Relaxed structures: Nb3Ge

Biaxial strain was applied to Nb3Ge in the (110) plane. Positive strain is tensile. The atoms and the rest of the lattice relaxed, so that the only stress is the imposed one.

Nb3Ge (Pm-3n), -2% biaxial strain in the (110) plane, relaxed in r2SCAN (VASP):
{"group": "Cccm", "cell": {"a": 7.129, "b": 7.423, "c": 5.041}, "sites": [["Ge", "4e", 0.25, 0.25, 0], ["Nb", "4b", 0, 0.5, 0.25], ["Nb", "8l", 0.1258, 0.1209, 0.5]]}

Nb3Ge (Pm-3n), -2% biaxial strain in the (110) plane, relaxed in LDA (GPAW):
{"group": "Cccm", "cell": {"a": 7.01, "b": 7.299, "c": 4.957}, "sites": [["Ge", "4e", 0.25, 0.25, 0], ["Nb", "4b", 0, 0.5, 0.25], ["Nb", "8l", 0.1254, 0.1222, 0.5]]}

Nb3Ge (Pm-3n), -1% biaxial strain in the (110) plane, relaxed in r2SCAN (VASP):
{"group": "Cccm", "cell": {"a": 7.201, "b": 7.353, "c": 5.092}, "sites": [["Ge", "4e", 0.25, 0.25, 0], ["Nb", "4b", 0, 0.5, 0.25], ["Nb", "8l", 0.1249, 0.1217, 0.5]]}

Nb3Ge (Pm-3n), -1% biaxial strain in the (110) plane, relaxed in LDA (GPAW):
{"group": "Cccm", "cell": {"a": 7.082, "b": 7.228, "c": 5.008}, "sites": [["Ge", "4e", 0.25, 0.25, 0], ["Nb", "4b", 0, 0.5, 0.25], ["Nb", "8l", 0.125, 0.123, 0.5]]}

Nb3Ge (Pm-3n), +1% biaxial strain in the (110) plane, relaxed in r2SCAN (VASP):
{"group": "Cccm", "cell": {"a": 7.192, "b": 7.347, "c": 5.195}, "sites": [["Ge", "4e", 0.25, 0.25, 0], ["Nb", "4b", 0, 0.5, 0.25], ["Nb", "8l", 0.128, 0.1266, 0.5]]}

Nb3Ge (Pm-3n), +1% biaxial strain in the (110) plane, relaxed in LDA (GPAW):
{"group": "Cccm", "cell": {"a": 7.079, "b": 7.225, "c": 5.109}, "sites": [["Ge", "4e", 0.25, 0.25, 0], ["Nb", "4b", 0, 0.5, 0.25], ["Nb", "8l", 0.1277, 0.1263, 0.5]]}

Nb3Ge (Pm-3n), +2% biaxial strain in the (110) plane, relaxed in r2SCAN (VASP):
{"group": "Cccm", "cell": {"a": 7.121, "b": 7.42, "c": 5.247}, "sites": [["Ge", "4e", 0.25, 0.25, 0], ["Nb", "4b", 0, 0.5, 0.25], ["Nb", "8l", 0.1294, 0.1266, 0.5]]}

Nb3Ge (Pm-3n), +2% biaxial strain in the (110) plane, relaxed in LDA (GPAW):
{"group": "Cccm", "cell": {"a": 7.007, "b": 7.296, "c": 5.159}, "sites": [["Ge", "4e", 0.25, 0.25, 0], ["Nb", "4b", 0, 0.5, 0.25], ["Nb", "8l", 0.1294, 0.1265, 0.5]]}

Nb3Ge (Pm-3n), +2% biaxial strain in the (110) plane, other dimensions held, relaxed in r2SCAN (VASP):
{"group": "Cccm", "cell": {"a": 7.274, "b": 7.42, "c": 5.247}, "sites": [["Ge", "4e", 0.25, 0.25, 0], ["Nb", "4b", 0, 0.5, 0.25], ["Nb", "8l", 0.1279, 0.1265, 0.5]]}

Nb3Ge (Pm-3n), +2% biaxial strain in the (110) plane, other dimensions held, relaxed in LDA (GPAW):
{"group": "Cccm", "cell": {"a": 7.153, "b": 7.296, "c": 5.159}, "sites": [["Ge", "4e", 0.25, 0.25, 0], ["Nb", "4b", 0, 0.5, 0.25], ["Nb", "8l", 0.1281, 0.127, 0.5]]}
